Computed properties of La3LuNi4Sn2 (Amm2)

This crystal was derived from La2Ni2Sn (P4/mbm) by replacing 25% of the La by Lu in an ordered pattern.

Method
r2SCAN: meta-GGA DFT (VASP), gave the structure
PBEsol: plane-wave DFT (VASP), relaxed for itself
PET-OMat-S: machine-learned potential, relaxed for itself

Computing times, on virtual CPUs of a shared Intel Xeon server
Method | k-points | One run
r2SCAN (VASP) | 4×4×8 | 2.8 min on 12 CPUs
PBEsol (VASP) | 4×4×8 | 4.5 min on 4 CPUs
MS0 (VASP) | 4×4×8 | 6.9 min on 8 CPUs
PET-OMat-S | n/a | under 1 s on 1 CPU
One run is the wall time to compute the 10-atom cell from scratch, at fixed geometry with those k-points, plus any analysis of its bands, orbitals and charges, which differs between methods.

The properties listed below are for a state with no moment on Ni. The density of states is a broadened average over interpolated bands, and can be 20% or more from the value at the Fermi level itself.

Structure
The crystal is orthorhombic (Amm2). Its primitive cell in extended XYZ format, in Å:
10
Lattice="7.545 0.0967 0 0.0967 7.545 0 0 0 3.7849" pbc="T T T"
Ni 2.897 6.622 1.892
Ni 4.651 0.927 1.892
Ni 1.034 3.071 1.892
Ni 6.892 4.855 1.892
Sn 0.117 7.403 1.892
Sn 3.679 3.841 1.892
Lu 1.409 5.133 0
La 6.238 2.514 0
La 2.392 1.353 0
La 5.174 6.213 0

Properties
Property | r2SCAN | PBEsol | PET-OMat-S
Formation energy (eV/atom) | −0.534 | −0.551 | −0.549
Volume per atom (Å³) | 21.54 | 20.67 | 21.61
Bulk modulus (GPa) | n/a | n/a | 71
Density of states within 0.4 eV of E_F (states/eV per atom) | 0.66 | 0.69 | n/a

It has no band gap in r2SCAN.

Stability
At 0 K, PET-OMat-S finds no imaginary vibration in a supercell of 20 atoms. Its r2SCAN energy of mixing from La2Ni2Sn and Lu2Ni2Sn in the P4/mbm structure is +14 meV/atom.